Computed properties of In2Ga3P3As2 (R3m)

The starting structure is that of GaP (F-43m), with 2/5 of the P replaced by As and 2/5 of the Ga replaced by In in one ordered arrangement.

Method
Structure relaxed by r2SCAN in our DFT code. Also run on that structure: the hybrid HSE06 (our DFT code).

Computing times, on virtual CPUs of a shared AMD EPYC server
Method | k-points | One run
r2SCAN (our DFT code) | 7×7×7 | 3.1 min on 1 CPU
r2SCAN+SOC (our DFT code) | 7×7×7 | 5.1 min on 2 CPUs
HSE06 (our DFT code) | 4×4×4 | 2.4 min on 2 CPUs
HISS (our DFT code) | 4×4×4 | 2.5 min on 2 CPUs
One run is the wall time to compute the 10-atom cell from scratch, at fixed geometry with those k-points, plus any analysis of its bands, orbitals and charges, which differs between methods.

The formation energy's elemental references include orthorhombic P. For the thermal conductivity, force constants were fitted to randomly displaced supercells, with k-meshes of their own, for the phonons' Boltzmann equation with three-phonon, four-phonon and isotope scattering. The crystal is perfect, ordered and at its 0 K volume, and conduction and scattering by electrons are left out. With r2SCAN or PBEsol, half of about 90 measured crystals came within a fifth and nine in ten within a factor of 2, not counting the softest and most anharmonic, for which no value is given. A random alloy can conduct several times less than an ordered one, and tens of times less if its masses differ widely. A learned potential lacks long-range dipole forces, and is typically 10 to 25% from DFT.

Structure
The crystal is trigonal (R3m). Its primitive cell in fractional coordinates:
a, b, c = 4.039, 4.039, 16.748 Å; α, β, γ = 96.93°, 90°, 120°
P 0.4546 0.9092 0.3637
P 0.8501 0.7001 0.5502
P 0.2453 0.4905 0.7358
Ga 0.9999 0.9998 0.9996
Ga 0.8025 0.605 0.4075
Ga 0.1979 0.3958 0.5938
As 0.0488 0.0977 0.1465
As 0.6503 0.3007 0.951
In 0.4033 0.8066 0.2099
In 0.5973 0.1947 0.792

Properties
Band gap (eV): r2SCAN gives 0.59, HSE06 gives 0.97
Formation energy (eV/atom): r2SCAN gives −0.406
Volume per atom (Å³): r2SCAN gives 23.43
Mean lattice thermal conductivity at 300 K (W/(m K)): r2SCAN gives 19.7

In r2SCAN the gap is direct; the valence edge is mainly As p; the conduction edge is mainly Ga s and P s. Rev-vdW-DF2 in the program VASP disagrees on the band gap, giving 0.06 eV. Local-orbital LDA in the program SIESTA disagrees on the band gap, giving 0.08 eV. LMBJ in the program VASP has no result, as it failed a test of convergence. The tight-binding model GFN1-xTB has no result, as it failed a test of convergence.

Stability
At 0 K, r2SCAN finds no imaginary vibration at the zone centre.